Computed properties of ScPdIn5 (P4/mmm)

The starting structure is a calculated one from the Alexandria database (agm002239230).

How was it computed?
Structure relaxed by r2SCAN in a DFT program. Relaxed separately: PBEsol and the machine-learned potential PET-OMAD-S.

Computing times, on virtual CPUs of a shared Intel Xeon server
Method | k-points | One run
r2SCAN | 8×8×5 | 76 s on 1 CPU
PBEsol | 8×8×5 | 54 s on 1 CPU
r2SCAN+D3(BJ)-ATM | 8×8×5 | 50 s on 1 CPU
HSE06 | 7×7×4 | 84 s on 4 CPUs
PET-OMAD-S | n/a | under 1 s on 1 CPU
PBEsol+DMFT (w2dynamics) | 8×8×6 | not given
One run is the wall time to compute the 7-atom cell from scratch, at fixed geometry with those k-points, plus any analysis of its bands, orbitals and charges, which differs between methods. DMFT's k-points and times are for primitive cells, which can have fewer atoms, and one run covers its bands and all the iterations of its loop.

The resistivity is only the part that phonons cause in a perfect, ordered crystal, by the Boltzmann equation with harmonic phonons and no thermal expansion. In tests, half of 74 compounds measured 1.1 to 2 times r2SCAN's value, or 1.2 to 2.1 times PBEsol's, in part from their defects. A quarter measured more, carbides often several times as much, and a few about a third less than was computed. The mean over directions is the inverse of the mean conductivity, and is near a polycrystal's value. The density of states is a broadened average over interpolated bands, and can be 20% or more from the value at the Fermi level itself. A review of the runs doubts the density of states from HSE06, as the k-mesh, or the interpolation on it, may be too coarse.

Where are the atoms?
The crystal is tetragonal, P4/mmm (No. 123), with a = 4.641 Å, c = 7.254 Å. Its sites are Sc 1a (0, 0, 0); Pd 1b (0, 0, 1/2); In 1c (1/2, 1/2, 0), 4i (0, 1/2, 0.290).

What does the calculation predict?
Property | r2SCAN | PBEsol | PET-OMAD-S
Formation energy (eV/atom) | −0.433 | −0.387 | −0.387
Volume per atom (Å³) | 22.32 | 21.82 | 21.76
Resistivity from phonons at 300 K (mean over directions), in μΩ cm | 16.9 | 16.7 | n/a
Bulk modulus (GPa) | n/a | 75 | 72
Density of states at E_F (states/eV per atom) | 0.38 | 0.40 | n/a

It has no band gap in r2SCAN, and the states at the Fermi level are mainly In p and Sc d. It has none in HSE06 either. Dynamical mean-field theory (PBEsol+DMFT in w2dynamics; U = 5.1 eV and J = 0.7 eV on Pd d) describes the paramagnet at 600 K. Such results depend on U and J. The paramagnet is a Fermi liquid. It has a mass enhancement of 1.0 and no large unscreened d moment.

What is known of its stability?
At 0 K, r2SCAN finds no imaginary vibration in a supercell of 126 atoms.